Computed properties of Zn3CO (R32)

The starting structure is that of Ca3N2 (R-3c), with Ca replaced by Zn and N replaced by equal parts of C and O in one ordered arrangement.

Structure relaxed by rev-vdW-DF2 in the program VASP. Also run on that structure: the hybrid HSE06@PBE (GPAW) and mBJ (VASP).

Computing times, on virtual CPUs of a shared server
Method | k-points | One run
rev-vdW-DF2 (VASP) | 5×5×5 | not given
mBJ (VASP) | 5×5×5 | not given
HSE06@PBE (GPAW) | 3×3×3 | 2.9 min on 4 CPUs
One run is the wall time to compute the 10-atom cell from scratch, at fixed geometry with those k-points, plus any analysis of its bands, orbitals and charges, which differs between methods.

A machine-learned potential finds that this structure, once disturbed, distorts and gains at least 26 meV per atom. The formation energy's elemental references include diamond-cubic C.

Band gap (eV): rev-vdW-DF2 gives 1.41, HSE06@PBE gives 2.53, mBJ gives 2.20
Formation energy (eV/atom): rev-vdW-DF2 gives −0.177
Volume per atom (Å³): rev-vdW-DF2 gives 14.05

In rev-vdW-DF2 the gap is direct; the valence edge is mainly O p and C p.

The crystal is trigonal (R32). Its primitive cell in POSCAR format:
Zn3CO
1.0
2.7358 1.5795 5.4196
-2.7358 1.5795 5.4196
0 -3.1591 5.4196
C O Zn
2 2 6
Direct
0.5968 0.5968 0.5968
0.4032 0.4032 0.4032
0.8218 0.8218 0.8218
0.1782 0.1782 0.1782
0.5 0.2085 0.7915
0.7915 0.5 0.2085
0.2085 0.7915 0.5
0.499 0 0.501
0 0.501 0.499
0.501 0.499 0